La3Pd3As4 (I-43d)

This crystal was built from La3Pt3Bi4 (I-43d) by replacing Bi by As, then replacing Pt by Pd.

Method
The geometry is from r2SCAN (our DFT code, 500 eV cutoff) under symmetry constraints. Values from PBEsol (our DFT code) and the machine-learned potential MACE-MPA-0 follow a separate relaxation.

Computing times, on virtual CPUs of a shared Intel Xeon (Granite Rapids) server
Method | k-points | One run
r2SCAN (our DFT code) | 5×5×5 | 4.9 min on 2 CPUs
r2SCAN (VASP) | 5×5×5 | not given
PBEsol (our DFT code) | 5×5×5 | 5.2 min on 1 CPU
HSE03 (our DFT code) | 3×3×3 | 4.4 min on 6 CPUs
MACE-MPA-0 | n/a | under 1 s on 1 CPU
One run is the wall time to compute the 20-atom cell from scratch, at fixed geometry with those k-points, plus any analysis of its bands, orbitals and charges, which differs between methods.

The density of states is a broadened average over interpolated bands, and can be 20% or more from the value at the Fermi level itself.

Structure
The crystal is cubic (I-43d). Its primitive cell in extended XYZ format, in Å:
20
Lattice="-4.8197 4.8197 4.8197 4.8197 -4.8197 4.8197 4.8197 4.8197 -4.8197" pbc="T T T"
La 0 2.41 3.615
La 0 7.23 1.205
La 2.41 3.615 0
La 7.23 1.205 0
La 3.615 0 2.41
La 1.205 0 7.23
Pd 4.82 -2.41 3.615
Pd 4.82 2.41 1.205
Pd -2.41 3.615 4.82
Pd 2.41 1.205 4.82
Pd 3.615 4.82 -2.41
Pd 1.205 4.82 2.41
As 0.765 0.765 0.765
As 0.765 -0.765 4.055
As 4.055 0.765 -0.765
As 3.175 3.175 3.175
As -0.765 4.055 0.765
As -1.645 1.645 6.465
As 1.645 6.465 -1.645
As 6.465 -1.645 1.645

Properties
Method | Formation energy (eV/atom) | Volume per atom (Å³) | Bulk modulus (GPa) | Density of states within 0.4 eV of E_F (states/eV per atom)
r2SCAN | −1.129 | 22.39 | n/a | 0.76
PBEsol | −1.018 | 21.53 | n/a | 0.77
MACE-MPA-0 | −1.051 | 22.86 | 69 | n/a

It has no band gap in r2SCAN.

Stability
At 0 K, MACE-MPA-0 finds no imaginary vibration at the zone centre.